Crystal record: FeTaP2Cl2 (P-6m2)

FeTaP2Cl2 was modelled from FeTaP2Br2 (P-6m2; itself made from WSe2 by substitution) by replacing Br by Cl.

How was it computed?
GPAW relaxed the cell in PBE+D3(BJ), with GPAW's PBE PAW data sets, plane waves to 550 eV, Gaussian smearing of 0.1 eV, D3(BJ) dispersion.

Computing times, on virtual CPUs of a shared server
Method | k-points | One run
PBE+D3(BJ) (GPAW) | 13×13×3 | 1.8 min on 8 CPUs
One run is the wall time to compute the 6-atom cell from scratch, at fixed geometry with those k-points, plus any analysis of its bands, orbitals and charges, which differs between methods.

A machine-learned potential finds that this structure, once disturbed, distorts and gains at least 54 meV per atom. The density of states is a broadened average over interpolated bands, and can be 20% or more from the value at the Fermi level itself. The formation energy's elemental references include orthorhombic P. The spins were started parallel, and another order may lie lower.

Where are the atoms?
The crystal is hexagonal (P-6m2). Its primitive cell in POSCAR format:
FeTaP2Cl2
1.0
3.064 0 0
-1.532 2.6535 0
0 0 12.2499
P Fe Cl Ta
2 1 2 1
Direct
0.3333 0.6667 0.6174
0.3333 0.6667 0.3826
0.6667 0.3333 0.5
0.6667 0.3333 0.1469
0.6667 0.3333 0.8531
0.3333 0.6667 0

What does the calculation predict?
Property | PBE+D3(BJ)
Formation energy (eV/atom) | −0.429
Spin moment per atom (μB) | 0.09
Volume per atom (Å³) | 16.60
Density of states at E_F (states/eV per atom) | 0.45

It has no band gap in PBE+D3(BJ), and the states at the Fermi level are mainly Fe d and Ta d.